Sn3CdO4 (Amm2)

This crystal was modelled from Sn3ZnO4 (Amm2; itself made from SnO by substitution) by replacing Zn by Cd.

How was it computed?
The geometry is from PBE+D3(BJ) (VASP, 520 eV cutoff) under symmetry constraints.

Computing times, on virtual CPUs of a shared server
Method | k-points | One run
PBE+D3(BJ) (VASP) | 9×6×6 | 3.1 min on 2 CPUs
rSCAN (VASP) | 9×6×6 | 7.4 min on 4 CPUs
One run is the wall time to compute the 8-atom cell from scratch, at fixed geometry with those k-points, plus any analysis of its bands, orbitals and charges, which differs between methods.

The density of states is a broadened average over interpolated bands, and can be 20% or more from the value at the Fermi level itself.

Where are the atoms?
The crystal is orthorhombic (Amm2). Its primitive cell in JSON:
{"lattice_angstrom": [[3.9633, 0.0, 0.0], [0.0, 3.7514, 4.6268], [0.0, -3.7514, 4.6268]], "species": ["O", "O", "O", "O", "Cd", "Sn", "Sn", "Sn"], "fractional": [[0.5, 0.2304, 0.2304], [0.0, 0.4911, 0.0263], [0.5, 0.7577, 0.7577], [0.0, 0.0263, 0.4911], [0.0, 0.6389, 0.6389], [0.5, 0.6121, 0.1244], [0.5, 0.1244, 0.6121], [0.0, 0.1191, 0.1191]]}

What does the calculation predict?
Method | Formation energy (eV/atom) | Volume per atom (Å³) | Density of states at E_F (states/eV per atom)
PBE+D3(BJ) | −1.215 | 17.20 | 0.06

It has no band gap in PBE+D3(BJ).